Relaxed structures: InCuO

In InCuO, every Cu atom was replaced by Na, Ag or Au. Each began in the structure of InCuO, and the atoms and the lattice relaxed within its symmetry.

InAgO (Cmme), unstable to distortion according to a learned potential, relaxed in PBEsol:
{"group": "Cmme", "cell": {"a": 6.465, "b": 8.612, "c": 3.949}, "sites": [["Ag", "4f", 0.25, 0.25, 0.5], ["In", "4c", 0, 0, 0], ["O", "4g", 0, 0.25, 0.833]]}
